Computed properties of InB2N3 (Cmc21)

InB2N3 was built from AlB2N3 (Cmc21; itself made from BN by substitution) by replacing Al by In.

The geometry is from PBEsol (our DFT code, 420 eV cutoff) under symmetry constraints. Single-point runs followed with the hybrid PBE0@PBE (GPAW). Values from the machine-learned potential SevenNet-l3i5 follow a separate relaxation.

Computing times, on virtual CPUs of a shared Intel Xeon (Granite Rapids) server
Method | k-points | One run
PBEsol (our DFT code) | 11×7×11 | 2.4 min on 1 CPU
PBE0@PBE (GPAW) | 6×4×6 | not given
SevenNet-l3i5 | n/a | 1.4 s on 1 CPU
One run is the wall time to compute the 12-atom cell from scratch, at fixed geometry with those k-points, plus any analysis of its bands, orbitals and charges, which differs between methods.

data_InB2N3
_symmetry_space_group_name_H-M 'Cmc21'
_symmetry_Int_Tables_number 36
_cell_length_a 2.778
_cell_length_b 16.162
_cell_length_c 4.424
_cell_angle_alpha 90
_cell_angle_beta 90
_cell_angle_gamma 90
loop_
_atom_site_label
_atom_site_fract_x
_atom_site_fract_y
_atom_site_fract_z
B1 0 0.094 0.4995
B2 0 0.4593 0.49
N1 0 0.1896 0.4467
N2 0 0.0793 0.8568
N3 0 0.5506 0.3624
In1 0 0.2064 0.9696

In has 5 N at 2.11 to 2.33 Å; B has 4 N at 1.56 to 1.67 Å.

Property | PBEsol | PBE0@PBE | SevenNet-l3i5
Band gap (eV) | 0.82 | 2.75 | n/a
Formation energy (eV/atom) | −0.407 | n/a | −0.334
Volume per atom (Å³) | 8.28 | n/a | 8.43
Bulk modulus (GPa) | 263 | n/a | 234
Shear modulus (GPa) | 153 | n/a | 78
Debye temperature from elasticity (K) | 827 | n/a | 600
Highest TO phonon at Γ (cm⁻¹) | 1034 | n/a | 1000

In PBEsol the gap is nearly direct; the valence edge is mainly N p; the conduction edge is mainly In s, N p and In p.

At 0 K, PBEsol finds no imaginary vibration at the zone centre.